Trigonal BaSrTl2I6 from first principles

The starting structure is a calculated one from the Alexandria database (agm004963193).

Structure relaxed by r2SCAN in the program VASP. Also run on that structure: the hybrid HSE06 (VASP). Relaxed separately: PBEsol (VASP).

Computing times, on virtual CPUs of a shared Intel Xeon server
Method | k-points | One run
r2SCAN (VASP) | 3×3×3 | 6.8 min on 2 CPUs
PBEsol (VASP) | 3×3×3 | 4 min on 1 CPU
SCAN (VASP) | 3×3×3 | 6 min on 4 CPUs
mBEEF (VASP) | 3×3×3 | 6.1 min on 4 CPUs
PBE0 (VASP) | 2×2×2 | 1.8 min on 16 CPUs
HSE06 (VASP) | 2×2×2 | 1.7 min on 16 CPUs
One run is the wall time to compute the 10-atom cell from scratch, at fixed geometry with those k-points, plus any analysis of its bands, orbitals and charges, which differs between methods. Semilocal runs correct the energies, forces and stresses of HSE06 (VASP) for a coarse k-mesh, and a single run's time leaves them out.

Spin-orbit coupling is left out of the properties listed below, though the crystal holds I and Tl. The formation energy's elemental references include the I2 molecule. Optical values are for the mean permittivity over polarisations, from direct transitions, broadened by 0.1 eV or more, and lack excitons, local fields and phonons. They have a k-mesh of their own (4×4×4), which can leave them a few per cent off. For HSE06 they come from the transitions of r2SCAN, all moved by the difference between the direct gaps, which can jump by a few tenths of an eV where that gap changes its k-point or its bands. The onset of absorption is not the band gap. In tests on known crystals, it was typically 23% too low in PBEsol and 8% too low in r2SCAN, but 9% too high with the hybrid HSE06. In tests on transparent crystals, the index at 589 nm was typically 11% too high in PBEsol and 6% too high in r2SCAN, and 3 or 4% off with the hybrid HSE06. The HSE06 k-mesh is coarse, which can put its gap about 0.05 eV off.

Property | r2SCAN | HSE06 | PBEsol
Band gap (eV) | 3.93 | 4.29 | 3.31
Formation energy (eV/atom) | −1.628 | n/a | −1.438
Volume per atom (Å³) | 50.27 | n/a | 47.49
Onset of strong absorption (10 per μm), in eV | 4.18 | 4.55 | 3.62
Reflectance at 589 nm (%) | 12.1 | 11.3 | 15.5
Refractive index at 589 nm | 2.07 | 2.01 | 2.30

In r2SCAN the gap is indirect; the valence edge is mainly I p and Tl s.

At 0 K, PBEsol finds no imaginary vibration at the zone centre.

The crystal is trigonal (R3). Its primitive cell in POSCAR format:
BaSrTl2I6
1.0
-7.5826 4.3749 2.5259
-7.5826 0 -5.0517
-7.5826 -4.3749 2.5259
Sr I Ba Tl
1 6 1 2
Direct
0.3038 0.3038 0.3038
0.577 0.9311 0.1869
0.9311 0.1869 0.577
0.1869 0.577 0.9311
0.4114 0.0975 0.6813
0.0975 0.6813 0.4114
0.6813 0.4114 0.0975
0.8009 0.8009 0.8009
0.0011 0.0011 0.0011
0.5046 0.5046 0.5046

Ba has 6 I at 3.43 to 3.48 Å; Sr has 6 I at 3.28 to 3.32 Å; Tl has 6 I at 3.50 to 3.56 Å.